RbNaAg2Se2 (P-3m1)

RbNaAg2Se2 was built from KNaAg2Se2 (P-3m1) by replacing K by Rb.

Structure relaxed by HSE06 in the program VASP. Also run on that structure: SCAN (GPAW). Relaxed separately: r2SCAN (VASP) and the machine-learned potential PET-MAD-S 1.6.

Computing times, on virtual CPUs of a shared Intel Xeon server
Method | k-points | One run
HSE06 (VASP) | 4×4×2 | not given
r2SCAN (VASP) | 7×7×3 | not given
SCAN (GPAW) | 7×7×3 | 1.7 min on 2 CPUs
LMBJ (VASP) | 7×7×3 | not given
TPSSh (VASP) | 4×4×2 | not given
PET-MAD-S 1.6 | n/a | under 1 s on 1 CPU
One run is the wall time to compute the 6-atom cell from scratch, at fixed geometry with those k-points, plus any analysis of its bands, orbitals and charges, which differs between methods. Semilocal runs correct the energies, forces and stresses of HSE06 (VASP) for a coarse k-mesh, and a single run's time leaves them out.

The HSE06 k-mesh is coarse, which can put its gap about 0.05 eV off.

data_RbNaAg2Se2
_symmetry_space_group_name_H-M 'P-3m1'
_symmetry_Int_Tables_number 164
_cell_length_a 4.553
_cell_length_b 4.553
_cell_length_c 8.701
_cell_angle_alpha 90
_cell_angle_beta 90
_cell_angle_gamma 120
loop_
_atom_site_label
_atom_site_fract_x
_atom_site_fract_y
_atom_site_fract_z
Na1 0 0 0.5
Rb1 0 0 0
Se1 0.6667 0.3333 0.2831
Ag1 0.3333 0.6667 0.3047

At 0 K, PBEsol in the program VASP finds no imaginary vibration at the zone centre, though PET-MAD-S 1.6 finds it unstable, with imaginary vibration in a supercell of 48 atoms (down to 32i cm⁻¹).

Property | Method and value
Band gap (eV) | HSE06 gives 0.95, r2SCAN gives 0.48, SCAN gives 0.34
Formation energy (eV/atom) | HSE06 gives −0.756, r2SCAN gives −0.770, PET-MAD-S 1.6 gives −0.776
Volume per atom (Å³) | HSE06 gives 26.03, r2SCAN gives 25.56, PET-MAD-S 1.6 gives 25.84
Bulk modulus (GPa) | PET-MAD-S 1.6 gives 30
Harmonic-mean electron mass (m_e) | r2SCAN gives 0.081
Harmonic-mean hole mass (m_e) | r2SCAN gives 0.16

In HSE06 the valence edge is mainly Se p and Ag d; the conduction edge is mainly Ag s and Se s. LMBJ in the program VASP disagrees on the band gap, giving 1.32 eV. All-electron WC in the program Elk disagrees on the band gap, giving 0.00 eV.